Relaxed structures: AlB4P3As2

In AlB4P3As2 at 6 GPa, every Al atom was replaced by In or Sb. Each began in the structure of AlB4P3As2, and the atoms and the lattice relaxed at 6 GPa within its symmetry.

AlB4P3As2 (R3m), at 6 GPa, relaxed in vdW-DF2 (VASP):
{"group": "R3m", "cell": {"a": 3.411, "c": 42.468}, "sites": [["Al", "3a", 0, 0, 0.9987], ["As", "3a", 0, 0, 0.0568], ["As", "3a", 0, 0, 0.8505], ["B", "3a", 0, 0, 0.2006], ["B", "3a", 0, 0, 0.4073], ["B", "3a", 0, 0, 0.5945], ["B", "3a", 0, 0, 0.801], ["P", "3a", 0, 0, 0.2465], ["P", "3a", 0, 0, 0.4532], ["P", "3a", 0, 0, 0.641]]}

AlB4P3As2 (R3m), at 6 GPa, relaxed in HSE06 (our DFT code):
{"group": "R3m", "cell": {"a": 3.335, "c": 41.837}, "sites": [["Al", "3a", 0, 0, 0.9994], ["As", "3a", 0, 0, 0.0574], ["As", "3a", 0, 0, 0.8503], ["B", "3a", 0, 0, 0.2], ["B", "3a", 0, 0, 0.4074], ["B", "3a", 0, 0, 0.5939], ["B", "3a", 0, 0, 0.8013], ["P", "3a", 0, 0, 0.2462], ["P", "3a", 0, 0, 0.4535], ["P", "3a", 0, 0, 0.6405]]}

AlB4P3As2 (R3m), at 6 GPa, relaxed in LDA (CP2K):
{"group": "R3m", "cell": {"a": 3.3, "c": 41.554}, "sites": [["Al", "3a", 0, 0, 0.9997], ["As", "3a", 0, 0, 0.0575], ["As", "3a", 0, 0, 0.8502], ["B", "3a", 0, 0, 0.2], ["B", "3a", 0, 0, 0.4075], ["B", "3a", 0, 0, 0.5939], ["B", "3a", 0, 0, 0.8012], ["P", "3a", 0, 0, 0.2461], ["P", "3a", 0, 0, 0.4536], ["P", "3a", 0, 0, 0.6403]]}

InB4P3As2 (R3m), at 6 GPa, relaxed in r2SCAN (our DFT code):
{"group": "R3m", "cell": {"a": 3.193, "c": 48.008}, "sites": [["As", "3a", 0, 0, 0.1523], ["As", "3a", 0, 0, 0.9313], ["B", "3a", 0, 0, 0.195], ["B", "3a", 0, 0, 0.4164], ["B", "3a", 0, 0, 0.5817], ["B", "3a", 0, 0, 0.8035], ["In", "3a", 0, 0, 0.9882], ["P", "3a", 0, 0, 0.3764], ["P", "3a", 0, 0, 0.5417], ["P", "3a", 0, 0, 0.7634]]}

InB4P3As2 (R3m), at 6 GPa, relaxed in PBEsol (our DFT code):
{"group": "R3m", "cell": {"a": 3.181, "c": 47.451}, "sites": [["As", "3a", 0, 0, 0.0679], ["As", "3a", 0, 0, 0.8479], ["B", "3a", 0, 0, 0.1969], ["B", "3a", 0, 0, 0.4178], ["B", "3a", 0, 0, 0.5843], ["B", "3a", 0, 0, 0.8048], ["In", "3a", 0, 0, 0.0104], ["P", "3a", 0, 0, 0.2373], ["P", "3a", 0, 0, 0.4581], ["P", "3a", 0, 0, 0.6248]]}

InB4P3As2 (R3m), at 6 GPa, relaxed in HSE06 (our DFT code):
{"group": "R3m", "cell": {"a": 3.186, "c": 47.876}, "sites": [["As", "3a", 0, 0, 0.0688], ["As", "3a", 0, 0, 0.8476], ["B", "3a", 0, 0, 0.1964], ["B", "3a", 0, 0, 0.4182], ["B", "3a", 0, 0, 0.5835], ["B", "3a", 0, 0, 0.8049], ["In", "3a", 0, 0, 0.0123], ["P", "3a", 0, 0, 0.2365], ["P", "3a", 0, 0, 0.4583], ["P", "3a", 0, 0, 0.6235]]}

InB4P3As2 (R3m), at 6 GPa, relaxed in LDA (CP2K):
{"group": "R3m", "cell": {"a": 3.16, "c": 47.19}, "sites": [["As", "3a", 0, 0, 0.1522], ["As", "3a", 0, 0, 0.9318], ["B", "3a", 0, 0, 0.1952], ["B", "3a", 0, 0, 0.416], ["B", "3a", 0, 0, 0.5822], ["B", "3a", 0, 0, 0.8033], ["In", "3a", 0, 0, 0.9891], ["P", "3a", 0, 0, 0.3754], ["P", "3a", 0, 0, 0.5419], ["P", "3a", 0, 0, 0.7629]]}

SbB4P3As2 (R3m), at 6 GPa, relaxed in r2SCAN (our DFT code):
{"group": "R3m", "cell": {"a": 3.217, "c": 48.287}, "sites": [["As", "3a", 0, 0, 0.1527], ["As", "3a", 0, 0, 0.9299], ["B", "3a", 0, 0, 0.1953], ["B", "3a", 0, 0, 0.4175], ["B", "3a", 0, 0, 0.5816], ["B", "3a", 0, 0, 0.8044], ["P", "3a", 0, 0, 0.3779], ["P", "3a", 0, 0, 0.5415], ["P", "3a", 0, 0, 0.7644], ["Sb", "3a", 0, 0, 0.9848]]}

SbB4P3As2 (R3m), at 6 GPa, relaxed in PBEsol (our DFT code):
{"group": "R3m", "cell": {"a": 3.205, "c": 47.187}, "sites": [["As", "3a", 0, 0, 0.1522], ["As", "3a", 0, 0, 0.9318], ["B", "3a", 0, 0, 0.1956], ["B", "3a", 0, 0, 0.4156], ["B", "3a", 0, 0, 0.5829], ["B", "3a", 0, 0, 0.8034], ["P", "3a", 0, 0, 0.3751], ["P", "3a", 0, 0, 0.5421], ["P", "3a", 0, 0, 0.7627], ["Sb", "3a", 0, 0, 0.9886]]}

SbB4P3As2 (R3m), at 6 GPa, relaxed in vdW-DF2 (VASP):
{"group": "R3m", "cell": {"a": 3.29, "c": 49.392}, "sites": [["As", "3a", 0, 0, 0.0708], ["As", "3a", 0, 0, 0.8474], ["B", "3a", 0, 0, 0.1957], ["B", "3a", 0, 0, 0.4191], ["B", "3a", 0, 0, 0.5819], ["B", "3a", 0, 0, 0.8047], ["P", "3a", 0, 0, 0.2351], ["P", "3a", 0, 0, 0.4587], ["P", "3a", 0, 0, 0.6212], ["Sb", "3a", 0, 0, 0.0154]]}

SbB4P3As2 (R3m), at 6 GPa, relaxed in HSE06 (our DFT code):
{"group": "R3m", "cell": {"a": 3.205, "c": 48.057}, "sites": [["As", "3a", 0, 0, 0.0698], ["As", "3a", 0, 0, 0.8473], ["B", "3a", 0, 0, 0.1957], ["B", "3a", 0, 0, 0.4182], ["B", "3a", 0, 0, 0.5827], ["B", "3a", 0, 0, 0.8047], ["P", "3a", 0, 0, 0.2358], ["P", "3a", 0, 0, 0.4584], ["P", "3a", 0, 0, 0.6225], ["Sb", "3a", 0, 0, 0.0149]]}

SbB4P3As2 (R3m), at 6 GPa, relaxed in LDA (CP2K):
{"group": "R3m", "cell": {"a": 3.18, "c": 47.592}, "sites": [["As", "3a", 0, 0, 0.0697], ["As", "3a", 0, 0, 0.8474], ["B", "3a", 0, 0, 0.1958], ["B", "3a", 0, 0, 0.4182], ["B", "3a", 0, 0, 0.5828], ["B", "3a", 0, 0, 0.8046], ["P", "3a", 0, 0, 0.2359], ["P", "3a", 0, 0, 0.4584], ["P", "3a", 0, 0, 0.6228], ["Sb", "3a", 0, 0, 0.0143]]}
